Tetragonal BaSr3Ag8As8 from first principles

BaSr3Ag8As8 was derived from BaCu2As2 (I4/mmm) by replacing Cu by Ag, then replacing 75% of the Ba by Sr in an ordered pattern.

Method
The DFT code relaxed the cell in PBE, with the DFT code's soft PAW datasets, plane waves to 420 eV, Gaussian smearing of 0.1 eV. A copy was also relaxed with the machine-learned potential PET-OMAD-S.

Computing times, on virtual CPUs of a shared Intel Xeon (Granite Rapids) server
Method | k-points | One run
PBE | 4×4×4 | 67 s on 1 CPU
r2SCAN | 4×4×4 | 68 s on 2 CPUs
PET-OMAD-S | n/a | under 1 s on 1 CPU
One run is the wall time to compute the 20-atom cell from scratch, at fixed geometry with those k-points, plus any analysis of its bands, orbitals and charges, which differs between methods.

The density of states is a broadened average over interpolated bands, and can be 20% or more from the value at the Fermi level itself.

Structure
The crystal is tetragonal (I4/mmm). Its primitive cell in POSCAR format:
BaSr3Ag8As8
1.0
4.4389 -4.4389 0
-4.4389 -4.4389 0
-4.4389 0 -11.6925
Ag As Sr Ba
8 8 3 1
Direct
0.1222 0.8778 0.7474
0.3749 0.1222 0.2526
0.6251 0.3749 0.7474
0.8778 0.6251 0.2526
0.6251 0.8778 0.7474
0.8778 0.1222 0.2526
0.1222 0.3749 0.7474
0.3749 0.6251 0.2526
0.6944 0.3056 0.3888
0.942 0.558 0.8841
0.1956 0.8044 0.3912
0.442 0.058 0.8841
0.8044 0.1956 0.6088
0.058 0.442 0.1159
0.3056 0.6944 0.6112
0.558 0.942 0.1159
0 0 0
0.25 0.25 0.5
0.75 0.75 0.5
0.5 0.5 0

Properties
Property | Method and value
Formation energy (eV/atom) | PBE gives −0.469, PET-OMAD-S gives −0.465
Volume per atom (Å³) | PBE gives 23.04, PET-OMAD-S gives 21.84
Density of states within 0.4 eV of E_F (states/eV per atom) | PBE gives 0.35

It has no band gap in PBE, and the states at the Fermi level are mainly As p and Ag d.

Stability
At 0 K, PET-OMAD-S finds a vibration that is very soft or unstable. Its PBE energy of mixing from BaAg2As2 and SrAg2As2 in the I4/mmm structure is +3 meV/atom.